Relaxed structures: AgInO2

In AgInO2, every Ag atom was replaced by Li or K. Each began in the structure of AgInO2, and the atoms and the lattice relaxed within its symmetry.

AgInO2 (R-3m), relaxed in PBEsol (VASP):
{"group": "R-3m", "cell": {"a": 3.286, "c": 18.816}, "sites": [["Ag", "3a", 0, 0, 0], ["In", "3b", 0, 0, 0.5], ["O", "6c", 0, 0, 0.1094]]}

AgInO2 (R-3m), relaxed in optPBE-vdW (VASP):
{"group": "R-3m", "cell": {"a": 3.339, "c": 19.183}, "sites": [["Ag", "3a", 0, 0, 0], ["In", "3b", 0, 0, 0.5], ["O", "6c", 0, 0, 0.1099]]}

AgInO2 (R-3m), relaxed in LDA (GPAW):
{"group": "R-3m", "cell": {"a": 3.239, "c": 18.578}, "sites": [["Ag", "3a", 0, 0, 0], ["In", "3b", 0, 0, 0.5], ["O", "6c", 0, 0, 0.1093]]}

AgInO2 (R-3m), relaxed in ωB97X (VASP):
{"group": "R-3m", "cell": {"a": 3.304, "c": 19.033}, "sites": [["Ag", "3a", 0, 0, 0], ["In", "3b", 0, 0, 0.5], ["O", "6c", 0, 0, 0.1104]]}

LiInO2 (R-3m), unstable to distortion according to a learned potential, relaxed in PBEsol (VASP):
{"group": "R-3m", "cell": {"a": 3.287, "c": 17.309}, "sites": [["In", "3b", 0, 0, 0.5], ["Li", "3a", 0, 0, 0], ["O", "6c", 0, 0, 0.1025]]}

LiInO2 (R-3m), unstable to distortion according to a learned potential, relaxed in optPBE-vdW (VASP):
{"group": "R-3m", "cell": {"a": 3.335, "c": 17.451}, "sites": [["In", "3b", 0, 0, 0.5], ["Li", "3a", 0, 0, 0], ["O", "6c", 0, 0, 0.1022]]}

LiInO2 (R-3m), unstable to distortion according to a learned potential, relaxed in LDA (GPAW):
{"group": "R-3m", "cell": {"a": 3.25, "c": 17.192}, "sites": [["In", "3b", 0, 0, 0.5], ["Li", "3a", 0, 0, 0], ["O", "6c", 0, 0, 0.1032]]}

LiInO2 (R-3m), unstable to distortion according to a learned potential, relaxed in ωB97X (VASP):
{"group": "R-3m", "cell": {"a": 3.293, "c": 17.229}, "sites": [["In", "3b", 0, 0, 0.5], ["Li", "3a", 0, 0, 0], ["O", "6c", 0, 0, 0.103]]}

LiInO2 (R-3m), unstable to distortion according to a learned potential, relaxed in HSE06 (VASP):
{"group": "R-3m", "cell": {"a": 3.288, "c": 17.202}, "sites": [["In", "3b", 0, 0, 0.5], ["Li", "3a", 0, 0, 0], ["O", "6c", 0, 0, 0.1026]]}

KInO2 (R-3m), unstable to distortion according to a learned potential, relaxed in PBEsol (VASP):
{"group": "R-3m", "cell": {"a": 3.342, "c": 20.968}, "sites": [["In", "3b", 0, 0, 0.5], ["K", "3a", 0, 0, 0], ["O", "6c", 0, 0, 0.1141]]}

KInO2 (R-3m), unstable to distortion according to a learned potential, relaxed in optPBE-vdW (VASP):
{"group": "R-3m", "cell": {"a": 3.384, "c": 21.278}, "sites": [["In", "3b", 0, 0, 0.5], ["K", "3a", 0, 0, 0], ["O", "6c", 0, 0, 0.114]]}

KInO2 (R-3m), unstable to distortion according to a learned potential, relaxed in LDA (GPAW):
{"group": "R-3m", "cell": {"a": 3.291, "c": 20.675}, "sites": [["In", "3b", 0, 0, 0.5], ["K", "3a", 0, 0, 0], ["O", "6c", 0, 0, 0.1141]]}

KInO2 (R-3m), unstable to distortion according to a learned potential, relaxed in r2SCAN (VASP):
{"group": "R-3m", "cell": {"a": 3.339, "c": 21.064}, "sites": [["In", "3b", 0, 0, 0.5], ["K", "3a", 0, 0, 0], ["O", "6c", 0, 0, 0.1143]]}

KInO2 (R-3m), unstable to distortion according to a learned potential, relaxed in ωB97X (VASP):
{"group": "R-3m", "cell": {"a": 3.334, "c": 21.059}, "sites": [["In", "3b", 0, 0, 0.5], ["K", "3a", 0, 0, 0], ["O", "6c", 0, 0, 0.1146]]}

KInO2 (R-3m), unstable to distortion according to a learned potential, relaxed in HSE06 (VASP):
{"group": "R-3m", "cell": {"a": 3.338, "c": 20.997}, "sites": [["In", "3b", 0, 0, 0.5], ["K", "3a", 0, 0, 0], ["O", "6c", 0, 0, 0.1145]]}

KInO2 (R-3m), held on the lattice of AgInO2, relaxed in PBEsol (VASP):
{"group": "R-3m", "cell": {"a": 3.286, "c": 18.816}, "sites": [["In", "3b", 0, 0, 0.5], ["K", "3a", 0, 0, 0], ["O", "6c", 0, 0, 0.1154]]}

KInO2 (R-3m), held on the lattice of AgInO2, relaxed in optPBE-vdW (VASP):
{"group": "R-3m", "cell": {"a": 3.339, "c": 19.183}, "sites": [["In", "3b", 0, 0, 0.5], ["K", "3a", 0, 0, 0], ["O", "6c", 0, 0, 0.1153]]}

KInO2 (R-3m), held on the lattice of AgInO2, relaxed in LDA (GPAW):
{"group": "R-3m", "cell": {"a": 3.239, "c": 18.576}, "sites": [["In", "3b", 0, 0, 0.5], ["K", "3a", 0, 0, 0], ["O", "6c", 0, 0, 0.1154]]}

KInO2 (R-3m), held on the lattice of AgInO2, relaxed in r2SCAN (VASP):
{"group": "R-3m", "cell": {"a": 3.29, "c": 18.959}, "sites": [["In", "3b", 0, 0, 0.5], ["K", "3a", 0, 0, 0], ["O", "6c", 0, 0, 0.1154]]}

KInO2 (R-3m), held on the lattice of AgInO2, relaxed in ωB97X (VASP):
{"group": "R-3m", "cell": {"a": 3.303, "c": 19.031}, "sites": [["In", "3b", 0, 0, 0.5], ["K", "3a", 0, 0, 0], ["O", "6c", 0, 0, 0.1157]]}

KInO2 (R-3m), held on the lattice of AgInO2, relaxed in HSE06 (VASP):
{"group": "R-3m", "cell": {"a": 3.3, "c": 18.907}, "sites": [["In", "3b", 0, 0, 0.5], ["K", "3a", 0, 0, 0], ["O", "6c", 0, 0, 0.1157]]}
